Relaxed structures: Bi2Sb2Te3

Films of Bi2Sb2Te3 with (11-20) faces were cut to different thicknesses. Each has the bulk's composition, and bare surfaces. Indices refer to the conventional cell of the ordered crystal (R-3m). The in-plane lattice was held at the bulk's, and all atoms relaxed.

The (11-20) surface of Bi2Sb2Te3 (R-3m), 4.4 Å film, relaxed in r2SCAN:
14
Lattice="14.6385 0.126 0 -1.3823 7.4811 0 0 0 15.1849" pbc="T T F"
Bi 7.612 2.622 6.444
Te -0.691 3.741 6.374
Bi 5.645 4.985 6.444
Sb 1.711 1.258 6.904
Sb 11.546 6.349 6.904
Te 10.544 0.486 7.224
Te 2.712 7.121 7.224
Te 3.404 3.381 7.961
Te 9.853 4.226 7.961
Sb 12.237 2.608 8.281
Sb 1.019 4.999 8.281
Bi 6.336 1.244 8.741
Bi 6.921 6.363 8.741
Te 0 0 8.811

The (11-20) surface of Bi2Sb2Te3 (R-3m), 4.4 Å film, relaxed in PBEsol:
14
Lattice="13.8847 0.0003 0 -1.375 7.4416 0 0 0 15.1849" pbc="T T F"
Te -0.687 3.721 6.289
Bi 7.165 2.464 6.372
Bi 5.345 4.978 6.372
Sb 1.582 1.262 6.93
Sb 10.927 6.18 6.93
Te 9.89 0.335 7.253
Te 2.619 7.107 7.253
Te 3.307 3.386 7.932
Te 9.203 4.056 7.932
Sb 11.615 2.459 8.255
Sb 0.895 4.983 8.255
Bi 6.032 1.257 8.813
Bi 6.478 6.185 8.813
Te 0 0 8.896

The (11-20) surface of Bi2Sb2Te3 (R-3m), 6.6 Å film, relaxed in r2SCAN:
21
Lattice="14.6385 0.126 0 -1.3823 7.4811 0 0 0 17.3699" pbc="T T F"
Te 10.99 0.865 6.435
Te 2.266 6.742 6.435
Sb 1.711 1.326 6.536
Sb 11.545 6.281 6.536
Te -0.691 3.741 6.593
Bi 7.528 2.552 7.205
Bi 5.729 5.055 7.205
Te 0 0 8.685
Bi 5.539 0.424 8.685
Sb 12.404 2.542 8.685
Te 3.038 2.719 8.685
Te 10.218 4.888 8.685
Sb 0.852 5.065 8.685
Bi 7.717 7.183 8.685
Bi 7.528 2.552 10.165
Bi 5.729 5.055 10.165
Sb 1.711 1.326 10.834
Te -0.691 3.741 10.777
Sb 11.545 6.281 10.834
Te 10.99 0.865 10.935
Te 2.266 6.742 10.935

The (11-20) surface of Bi2Sb2Te3 (R-3m), 6.6 Å film, relaxed in PBEsol:
21
Lattice="13.8847 0.0003 0 -1.375 7.4416 0 0 0 17.3699" pbc="T T F"
Te 10.382 0.764 6.462
Sb 1.535 1.369 6.508
Sb 10.975 6.073 6.508
Te 2.127 6.678 6.462
Te -0.687 3.721 6.557
Bi 7.251 2.55 7.202
Bi 5.259 4.891 7.202
Te 0 0 8.685
Bi 5.257 0.418 8.685
Sb 11.708 2.347 8.685
Te 2.918 2.722 8.685
Te 9.592 4.72 8.685
Sb 0.801 5.094 8.685
Bi 7.252 7.024 8.685
Bi 7.251 2.55 10.168
Bi 5.259 4.891 10.168
Te -0.687 3.721 10.813
Te 10.382 0.764 10.908
Sb 1.535 1.369 10.862
Sb 10.975 6.073 10.862
Te 2.127 6.678 10.908

The (11-20) surface of Bi2Sb2Te3 (R-3m), 8.7 Å film, relaxed in r2SCAN:
28
Lattice="14.6385 0.126 0 -1.3823 7.4811 0 0 0 19.5548" pbc="T T F"
Te 10.927 0.74 6.537
Te 2.329 6.867 6.537
Sb 2.039 1.545 6.647
Sb 11.217 6.062 6.647
Bi 7.874 2.915 6.684
Te -0.691 3.741 6.748
Bi 5.382 4.692 6.684
Te 3.356 3.313 8.501
Te 9.9 4.294 8.501
Te 0 0 8.594
Bi 6.307 1.188 8.614
Sb 12.373 2.364 8.557
Sb 0.883 5.243 8.557
Bi 6.949 6.419 8.614
Bi 7.641 2.679 10.941
Bi 5.616 4.928 10.941
Sb 1.574 1.503 10.998
Te -0.691 3.741 10.961
Sb 11.682 6.104 10.998
Te 10.591 0.554 11.054
Te 2.665 7.053 11.054
Te 0 0 12.806
Bi 6.073 0.951 12.87
Sb 11.908 2.322 12.908
Sb 1.348 5.285 12.908
Bi 7.183 6.656 12.87
Te 3.02 3.127 13.018
Te 10.236 4.481 13.018

The (11-20) surface of Bi2Sb2Te3 (R-3m), 8.7 Å film, relaxed in PBEsol:
28
Lattice="13.8847 0.0003 0 -1.375 7.4416 0 0 0 19.5548" pbc="T T F"
Te 10.215 0.573 6.601
Te 2.295 6.869 6.601
Sb 1.89 1.547 6.665
Bi 7.475 2.81 6.69
Bi 5.034 4.632 6.69
Sb 10.62 5.895 6.665
Te -0.687 3.721 6.757
Te 0 0 8.604
Bi 5.906 1.102 8.617
Sb 11.664 2.201 8.605
Te 3.188 3.24 8.594
Te 9.321 4.202 8.594
Sb 0.845 5.241 8.605
Bi 6.604 6.34 8.617
Sb 1.533 1.52 10.95
Bi 7.291 2.62 10.938
Bi 5.219 4.822 10.938
Sb 10.977 5.922 10.95
Te 10.009 0.481 10.961
Te -0.687 3.721 10.951
Te 2.501 6.96 10.961
Te 0 0 12.798
Bi 5.722 0.911 12.865
Sb 11.307 2.174 12.89
Sb 1.202 5.268 12.89
Bi 6.788 6.531 12.865
Te 2.982 3.148 12.954
Te 9.527 4.294 12.954

The (11-20) surface of Bi2Sb2Te3 (R-3m), 10.9 Å film, relaxed in r2SCAN:
35
Lattice="14.6385 0.126 0 -1.3823 7.4811 0 0 0 21.7398" pbc="T T F"
Te 11.021 0.792 6.48
Te 2.235 6.815 6.48
Sb 1.97 1.539 6.6
Te -0.691 3.741 6.647
Sb 11.286 6.068 6.6
Bi 7.821 2.905 6.757
Bi 5.435 4.702 6.757
Sb 12.317 2.406 8.541
Te 3.309 3.227 8.517
Te 9.947 4.38 8.517
Sb 0.94 5.201 8.541
Te 0 0 8.734
Bi 6.211 1.108 8.667
Bi 7.045 6.499 8.667
Te 10.79 0.606 10.87
Sb 1.668 1.349 10.87
Bi 7.619 2.654 10.87
Te -0.691 3.741 10.87
Bi 5.637 4.953 10.87
Sb 11.588 6.258 10.87
Te 2.467 7.001 10.87
Te 0 0 13.006
Bi 6.211 1.108 13.073
Bi 7.045 6.499 13.073
Sb 12.317 2.406 13.199
Te 3.309 3.227 13.223
Te 9.947 4.38 13.223
Sb 0.94 5.201 13.199
Bi 7.821 2.905 14.983
Bi 5.435 4.702 14.983
Sb 1.97 1.539 15.14
Te -0.691 3.741 15.093
Sb 11.286 6.068 15.14
Te 11.021 0.792 15.26
Te 2.235 6.815 15.26

The (11-20) surface of Bi2Sb2Te3 (R-3m), 10.9 Å film, relaxed in PBEsol:
35
Lattice="13.8847 0.0003 0 -1.375 7.4416 0 0 0 21.7398" pbc="T T F"
Te 10.278 0.625 6.546
Te 2.232 6.817 6.546
Sb 1.814 1.569 6.63
Te -0.687 3.721 6.645
Sb 10.696 5.872 6.63
Bi 7.46 2.835 6.775
Bi 5.049 4.606 6.775
Te 0 0 8.607
Bi 5.818 1.029 8.639
Sb 11.607 2.213 8.579
Sb 0.903 5.229 8.579
Bi 6.691 6.413 8.639
Te 3.127 3.13 8.668
Te 9.383 4.312 8.668
Te 10.145 0.543 10.87
Sb 1.546 1.394 10.87
Bi 7.241 2.566 10.87
Te -0.687 3.721 10.87
Bi 5.269 4.876 10.87
Sb 10.964 6.048 10.87
Te 2.365 6.899 10.87
Te 0 0 13.133
Bi 5.818 1.029 13.101
Te 3.127 3.13 13.071
Te 9.383 4.312 13.071
Bi 6.691 6.413 13.101
Sb 11.607 2.213 13.161
Sb 0.903 5.229 13.161
Bi 7.46 2.835 14.964
Bi 5.049 4.606 14.964
Sb 1.814 1.569 15.11
Te -0.687 3.721 15.094
Sb 10.696 5.872 15.11
Te 10.278 0.625 15.194
Te 2.232 6.817 15.194
